Relaxed structures: Ca2Ge3O8

Films of Ca2Ge3O8 with (110) faces were cut to different thicknesses. Each has the bulk's composition, and bare surfaces. Indices refer to the conventional cell of the ordered crystal (C2/m). The in-plane lattice was held at the bulk's, and all atoms relaxed.

Ca2Ge3O8 (C2/m), relaxed in r2SCAN+D3(BJ)-ATM:
{"group": "C2/m", "cell": {"a": 11.105, "b": 5.866, "c": 4.911, "beta": 110.14}, "sites": [["Ca", "4i", 0.223, 0.5, 0.1644], ["Ge", "2a", 0, 0, 0], ["Ge", "4h", 0, 0.2641, 0.5], ["O", "4i", 0.0975, 0, 0.4032], ["O", "4i", 0.1056, 0.5, 0.4615], ["O", "8j", 0.0984, 0.2207, 0.8901]]}

The (110) surface of Ca2Ge3O8 (C2/m), 5.1 Å film, relaxed in HSE06:
13
Lattice="4.9175 -0.0055 0 -1.9101 6.0001 0 0 0 17.0384" pbc="T T F"
O -0.206 5.538 6.056
Ca 0.039 0.577 7.013
O -0.772 2.752 6.972
Ge 0.151 4.277 7.126
O 1.87 4.373 7.566
O 1.835 1.631 8.323
Ge 3.011 3.094 8.519
O -0.732 4.563 8.715
O 4.152 1.815 9.473
Ge 0.953 1.917 9.913
Ca 1.064 5.617 10.025
O 1.876 3.442 10.066
O 1.309 0.656 10.983

The (110) surface of Ca2Ge3O8 (C2/m), 5.1 Å film, relaxed in PBEsol:
13
Lattice="4.9343 0.0002 0 -1.9097 5.9861 0 0 0 17.0384" pbc="T T F"
O -0.219 5.545 6.044
O -0.769 2.734 6.966
Ca 0.054 0.571 7.063
Ge 0.154 4.277 7.116
O 1.887 4.398 7.566
O 1.849 1.607 8.316
Ge 3.024 3.092 8.519
O -0.735 4.576 8.723
O 4.162 1.785 9.472
Ge 0.96 1.906 9.923
Ca 1.061 5.612 9.976
O 1.884 3.449 10.072
O 1.333 0.638 10.994

The (110) surface of Ca2Ge3O8 (C2/m), 5.1 Å film, relaxed in r2SCAN:
13
Lattice="4.92 -0.006 0 -1.9117 6.0017 0 0 0 17.0384" pbc="T T F"
O -0.205 5.56 6.065
Ca 0.023 0.583 7.027
O -0.779 2.764 6.966
Ge 0.148 4.292 7.132
O 1.871 4.394 7.58
O 1.836 1.627 8.307
Ge 3.012 3.095 8.519
O -0.732 4.568 8.732
O 4.153 1.796 9.459
Ge 0.956 1.903 9.907
Ca 1.081 5.612 10.011
O 1.883 3.431 10.073
O 1.309 0.635 10.973

The (110) surface of Ca2Ge3O8 (C2/m), 5.1 Å film, relaxed in r2SCAN+D3(BJ)-ATM:
13
Lattice="4.9114 -0.0045 0 -1.9065 5.9834 0 0 0 17.0384" pbc="T T F"
O -0.201 5.551 6.065
Ca 0.016 0.581 7.029
O -0.778 2.757 6.964
Ge 0.149 4.283 7.132
O 1.87 4.385 7.583
O 1.833 1.62 8.306
Ge 3.007 3.086 8.519
O -0.729 4.558 8.733
O 4.145 1.788 9.455
Ge 0.955 1.894 9.906
Ca 1.088 5.596 10.009
O 1.882 3.42 10.074
O 1.304 0.627 10.973

The (110) surface of Ca2Ge3O8 (C2/m), 10.3 Å film, relaxed in HSE06:
26
Lattice="4.9175 -0.0055 0 -1.9101 6.0001 0 0 0 22.1646" pbc="T T F"
O -0.15 5.695 6.182
O -0.849 2.897 6.755
Ca -0.073 0.716 6.889
Ge 0.178 4.322 7.118
O 1.916 4.484 7.56
O 1.581 1.868 8.2
Ge 2.971 3.077 8.383
O -0.567 4.326 8.789
O 4.038 1.626 9.076
Ge 0.711 2.148 9.816
Ca 1.129 5.641 9.939
O 2.046 3.428 10.046
O 1.176 0.642 10.718
O -0.069 2.652 11.447
O 2.069 5.86 12.119
Ca 2.985 3.648 12.225
Ge 0.396 1.146 12.349
O 1.987 1.662 13.088
O -0.236 4.968 13.375
Ge 3.054 0.211 13.782
O 4.443 1.421 13.965
O 2.199 4.804 14.604
Ge -0.981 4.972 15.046
Ca 1.18 2.578 15.275
O 1.956 0.396 15.41
O -0.653 3.598 15.983

The (110) surface of Ca2Ge3O8 (C2/m), 10.3 Å film, relaxed in PBEsol:
26
Lattice="4.9343 0.0002 0 -1.9097 5.9861 0 0 0 22.1646" pbc="T T F"
O -0.081 5.655 6.368
O -0.829 2.851 6.768
Ca -0.064 0.66 6.954
Ge 0.275 4.214 7.211
O 2.034 4.475 7.615
O 1.521 1.903 8.179
Ge 2.999 3.003 8.423
O -0.397 4.089 8.942
O 4.014 1.518 9.078
Ge 0.654 2.213 9.818
Ca 1.142 5.618 9.98
O 2.11 3.405 10.081
O 1.174 0.64 10.676
O -0.059 2.648 11.488
O 2.029 5.87 12.084
Ca 2.997 3.657 12.185
Ge 0.46 1.076 12.346
O 2.035 1.77 13.087
O -0.398 5.186 13.223
Ge 3.05 0.286 13.742
O -0.406 1.386 13.986
O 2.105 4.799 14.55
Ge -1.07 5.061 14.954
Ca 1.179 2.628 15.21
O 1.944 0.438 15.397
O -0.714 3.62 15.797

The (110) surface of Ca2Ge3O8 (C2/m), 10.3 Å film, relaxed in r2SCAN:
26
Lattice="4.92 -0.006 0 -1.9117 6.0017 0 0 0 22.1646" pbc="T T F"
O -0.125 5.707 6.208
O -0.844 2.899 6.753
Ca -0.078 0.707 6.898
Ge 0.195 4.319 7.132
O 1.938 4.492 7.576
O 1.579 1.867 8.195
Ge 2.981 3.07 8.392
O -0.543 4.307 8.813
O 4.038 1.609 9.077
Ge 0.711 2.151 9.817
Ca 1.134 5.635 9.939
O 2.064 3.421 10.056
O 1.174 0.633 10.716
O -0.066 2.662 11.449
O 2.052 5.869 12.108
Ca 2.982 3.655 12.226
Ge 0.396 1.144 12.347
O 1.989 1.68 13.088
O -0.261 4.989 13.352
Ge 3.046 0.218 13.773
O 4.449 1.421 13.97
O 2.177 4.798 14.589
Ge -0.999 4.977 15.033
Ca 1.185 2.587 15.266
O 1.951 0.395 15.412
O -0.68 3.589 15.957

The (110) surface of Ca2Ge3O8 (C2/m), 10.3 Å film, relaxed in r2SCAN+D3(BJ)-ATM:
26
Lattice="4.9114 -0.0045 0 -1.9065 5.9834 0 0 0 22.1646" pbc="T T F"
O -0.112 5.692 6.226
O -0.84 2.888 6.759
Ca -0.082 0.698 6.907
Ge 0.205 4.301 7.144
O 1.947 4.48 7.588
O 1.572 1.862 8.197
Ge 2.98 3.055 8.4
O -0.527 4.277 8.828
O 4.029 1.595 9.08
Ge 0.707 2.148 9.819
Ca 1.135 5.616 9.944
O 2.068 3.409 10.061
O 1.171 0.627 10.715
O -0.064 2.658 11.45
O 2.043 5.855 12.103
Ca 2.976 3.648 12.22
Ge 0.4 1.137 12.345
O 1.989 1.686 13.084
O -0.274 4.991 13.336
Ge 3.038 0.225 13.765
O 4.446 1.418 13.967
O 2.164 4.783 14.577
Ge -1.005 4.967 15.02
Ca 1.188 2.587 15.258
O 1.946 0.397 15.405
O -0.689 3.576 15.939

The (110) surface of Ca2Ge3O8 (C2/m), 15.4 Å film, relaxed in HSE06:
39
Lattice="4.9175 -0.0055 0 -1.9101 6.0001 0 0 0 27.2909" pbc="T T F"
O -0.202 5.722 6.084
O -0.88 2.92 6.735
Ca -0.051 0.77 6.886
Ge 0.118 4.375 7.058
O 1.848 4.514 7.517
O 1.604 1.863 8.219
Ge 2.936 3.131 8.349
O -0.671 4.453 8.706
O 4.05 1.735 9.103
Ca 1.142 5.704 9.827
Ge 0.719 2.164 9.865
O 1.993 3.491 10.012
O 1.217 0.63 10.674
O 0.002 2.595 11.569
O 2.006 5.958 11.993
Ca 2.954 3.676 12.144
Ge 0.528 0.993 12.35
O 2.094 1.736 13.055
O -0.515 5.295 13.181
Ge 3.014 0.194 13.645
O -0.284 1.098 14.11
O 2.024 4.652 14.235
Ge -1.327 5.401 14.941
Ca 1.164 2.712 15.147
O 2.111 0.43 15.298
O -0.802 3.798 15.722
O 2.9 5.758 16.617
O 2.125 2.897 17.279
Ge 3.399 4.224 17.426
Ca 2.975 0.684 17.464
O 0.068 4.653 18.188
O -0.129 1.941 18.585
Ge 1.181 3.257 18.942
O 2.514 4.524 19.072
O 2.27 1.874 19.774
Ge 4 2.013 20.233
Ca -0.749 5.624 20.405
O 0.08 3.473 20.556
O 4.32 0.666 21.206

The (110) surface of Ca2Ge3O8 (C2/m), 15.4 Å film, relaxed in PBEsol:
39
Lattice="4.9343 0.0002 0 -1.9097 5.9861 0 0 0 27.2909" pbc="T T F"
O -0.153 5.731 6.202
O -0.868 2.916 6.736
Ca -0.064 0.757 6.918
Ge 0.182 4.339 7.128
O 1.937 4.553 7.57
O 1.554 1.914 8.188
Ge 2.968 3.105 8.38
O -0.552 4.321 8.823
O 4.033 1.653 9.09
Ge 0.69 2.195 9.851
Ca 1.158 5.67 9.866
O 2.044 3.473 10.051
O 1.21 0.629 10.646
O -0.016 2.613 11.565
O 2.016 5.936 11.985
Ca 2.969 3.674 12.157
Ge 0.533 0.991 12.336
O 2.102 1.754 13.051
O -0.51 5.272 13.171
Ge 3.024 0.197 13.645
O -0.286 1.108 14.12
O 2.037 4.626 14.24
Ge -1.328 5.389 14.955
Ca 1.17 2.706 15.134
O 2.123 0.444 15.306
O -0.779 3.767 15.726
O 2.929 5.751 16.645
O 2.095 2.907 17.24
Ca 2.981 0.71 17.425
Ge 3.449 4.185 17.44
O 0.106 4.727 18.201
O -0.243 2.059 18.468
Ge 1.171 3.275 18.911
O 2.585 4.466 19.103
O 2.202 1.827 19.721
Ge 3.957 2.041 20.163
Ca -0.731 5.623 20.373
O 0.072 3.464 20.554
O 4.292 0.649 21.089

The (110) surface of Ca2Ge3O8 (C2/m), 15.4 Å film, relaxed in r2SCAN:
39
Lattice="4.92 -0.006 0 -1.9117 6.0017 0 0 0 27.2909" pbc="T T F"
O -0.177 5.736 6.109
O -0.873 2.924 6.732
Ca -0.06 0.76 6.892
Ge 0.136 4.375 7.071
O 1.874 4.526 7.529
O 1.6 1.866 8.209
Ge 2.949 3.125 8.355
O -0.644 4.436 8.731
O 4.049 1.716 9.101
Ca 1.147 5.697 9.828
Ge 0.72 2.167 9.861
O 2.011 3.485 10.019
O 1.215 0.624 10.669
O 0.004 2.607 11.567
O 2.003 5.959 11.987
Ca 2.955 3.68 12.147
Ge 0.527 0.996 12.346
O 2.097 1.741 13.053
O -0.515 5.29 13.179
Ge 3.015 0.194 13.645
O -0.286 1.105 14.111
O 2.022 4.648 14.238
Ge -1.328 5.399 14.945
Ca 1.164 2.709 15.144
O 2.116 0.43 15.304
O -0.805 3.788 15.724
O 2.904 5.765 16.622
O 2.108 2.904 17.272
Ge 3.399 4.222 17.43
Ca 2.972 0.692 17.463
O 0.07 4.673 18.19
O -0.157 1.959 18.56
Ge 1.17 3.264 18.936
O 2.519 4.523 19.082
O 2.245 1.863 19.762
Ge 3.983 2.014 20.22
Ca -0.741 5.634 20.399
O 0.072 3.471 20.559
O 4.296 0.653 21.182

The (110) surface of Ca2Ge3O8 (C2/m), 15.4 Å film, relaxed in r2SCAN+D3(BJ)-ATM:
39
Lattice="4.9114 -0.0045 0 -1.9065 5.9834 0 0 0 27.2909" pbc="T T F"
O -0.168 5.729 6.13
O -0.872 2.921 6.744
Ca -0.068 0.759 6.905
Ge 0.141 4.366 7.089
O 1.878 4.523 7.547
O 1.591 1.868 8.215
Ge 2.945 3.118 8.369
O -0.632 4.418 8.752
O 4.038 1.708 9.11
Ca 1.149 5.679 9.84
Ge 0.716 2.165 9.867
O 2.013 3.476 10.03
O 1.211 0.622 10.672
O 0.003 2.606 11.572
O 2 5.942 11.989
Ca 2.951 3.672 12.151
Ge 0.526 0.995 12.348
O 2.094 1.739 13.055
O -0.512 5.272 13.178
Ge 3.01 0.194 13.645
O -0.286 1.104 14.112
O 2.02 4.632 14.236
Ge -1.324 5.381 14.943
Ca 1.163 2.699 15.14
O 2.114 0.429 15.302
O -0.801 3.77 15.719
O 2.903 5.75 16.618
O 2.101 2.895 17.261
Ge 3.398 4.206 17.423
Ca 2.964 0.692 17.451
O 0.076 4.663 18.181
O -0.166 1.958 18.539
Ge 1.169 3.253 18.922
O 2.523 4.503 19.076
O 2.236 1.849 19.744
Ge 3.972 2.005 20.202
Ca -0.729 5.617 20.386
O 0.075 3.455 20.547
O 4.282 0.642 21.161
